LaAlPAs (P-4m2)

LaAlPAs was modelled from InAlPAs (P-4m2; itself made from InP by substitution) by replacing In by La.

How was it computed?
Structure relaxed by r2SCAN in our DFT code. Also run on that structure: the hybrid HSE06 (our DFT code). Relaxed separately: PBEsol (our DFT code) and the machine-learned potential PET-OMAD-S.

Computing times, on virtual CPUs of a shared AMD EPYC server
Method | k-points | One run
r2SCAN (our DFT code) | 9×9×3 | 67 s on 1 CPU
r2SCAN (VASP) | 9×9×3 | not given
PBEsol (our DFT code) | 9×9×3 | 31 s on 1 CPU
MGGAC (VASP) | 9×9×3 | not given
HSE06 (our DFT code) | 5×5×2 | 61 s on 2 CPUs
PET-OMAD-S | n/a | under 1 s on 1 CPU
One run is the wall time to compute the 8-atom cell from scratch, at fixed geometry with those k-points, plus any analysis of its bands, orbitals and charges, which differs between methods.

A machine-learned potential finds that this structure, once disturbed, distorts and gains at least 221 meV per atom. The formation energy's elemental references include orthorhombic P. The density of states is a broadened average over interpolated bands, and can be 20% or more from the value at the Fermi level itself.

What does the calculation predict?
Property | Method and value
Band gap (eV) | r2SCAN gives 0.02, HSE06 gives 0.42, PBEsol gives 0.00
Formation energy (eV/atom) | r2SCAN gives −0.782, PBEsol gives −0.549, PET-OMAD-S gives −0.587
Volume per atom (Å³) | r2SCAN gives 28.97, PBEsol gives 28.32, PET-OMAD-S gives 28.15
Density of states at E_F (states/eV per atom) | PBEsol gives 0.09
Highest phonon at Γ (cm⁻¹) | PBEsol gives 369, PET-OMAD-S gives 375

The r2SCAN gap is so narrow that the bands may be crossed or inverted.

What is known of its stability?
At 0 K, PBEsol finds it unstable, with imaginary vibration at the zone centre (down to 43i cm⁻¹).

Where are the atoms?
The crystal is tetragonal, P-4m2 (No. 115), with a = 4.220 Å, c = 13.016 Å. Its sites are Al 2e (0, 0, 0.2423); P 2g (0, 1/2, 0.1460); As 2g (1/2, 0, 0.3464); La 1b (1/2, 1/2, 0), 1c (1/2, 1/2, 1/2).